Sn3Si3C4Ge2 (Pmm2)

The starting structure is that of SiC (F-43m), with 1/3 of the C replaced by Ge and 1/2 of the Si replaced by Sn in one ordered arrangement.

Structure relaxed by r2SCAN in the program VASP. Relaxed separately: the machine-learned potential SevenNet-0 and BEEF-vdW (VASP).

Computing times, on virtual CPUs of a shared AMD EPYC server
Method | k-points | One run
r2SCAN (VASP) | 9×9×2 | not given
r2SCAN (GPAW) | 9×9×2 | 6.4 min on 8 CPUs
BEEF-vdW (VASP) | 9×9×2 | not given
HSE06 (VASP) | 10×10×2 | not given
SevenNet-0 | n/a | under 1 s on 1 CPU
One run is the wall time to compute the 12-atom cell from scratch, at fixed geometry with those k-points, plus any analysis of its bands, orbitals and charges, which differs between methods. HSE06 (VASP) takes its exact exchange from every second k-point along each axis.

A machine-learned potential finds that this structure, once disturbed, distorts and gains at least 51 meV per atom. The formation energy's elemental references include diamond-cubic C. BEEF-vdW is a GGA with nonlocal correlation for dispersion forces, fitted with surface chemistry in mind. The density of states is a broadened average over interpolated bands, and can be 20% or more from the value at the Fermi level itself.

The crystal is orthorhombic (Pmm2). Its primitive cell in JSON:
{"lattice_angstrom": [[3.2719, 0.0, 0.0], [0.0, 3.1901, 0.0], [0.0, 0.0, 18.8451]], "species": ["C", "C", "C", "C", "Si", "Si", "Si", "Ge", "Ge", "Sn", "Sn", "Sn"], "fractional": [[0.0, 0.0, 0.0756], [0.5, 0.5, 0.183], [0.0, 0.0, 0.3311], [0.5, 0.5, 0.4408], [0.0, 0.5, 0.3848], [0.5, 0.0, 0.4967], [0.0, 0.5, 0.1289], [0.0, 0.0, 0.5936], [0.5, 0.5, 0.8813], [0.5, 0.0, 0.2572], [0.0, 0.5, 0.7264], [0.5, 0.0, 0.0006]]}

Method | Formation energy (eV/atom) | Volume per atom (Å³) | Density of states within 0.4 eV of E_F (states/eV per atom)
r2SCAN | 0.294 | 16.39 | 0.13
SevenNet-0 | 0.250 | 16.56 | n/a
BEEF-vdW | 0.300 | 16.86 | 0.15

It has no band gap in r2SCAN. It has none in HSE06 either.

At 0 K, SevenNet-0 finds almost no stiffness against one strain. In r2SCAN it is unstable against its elements.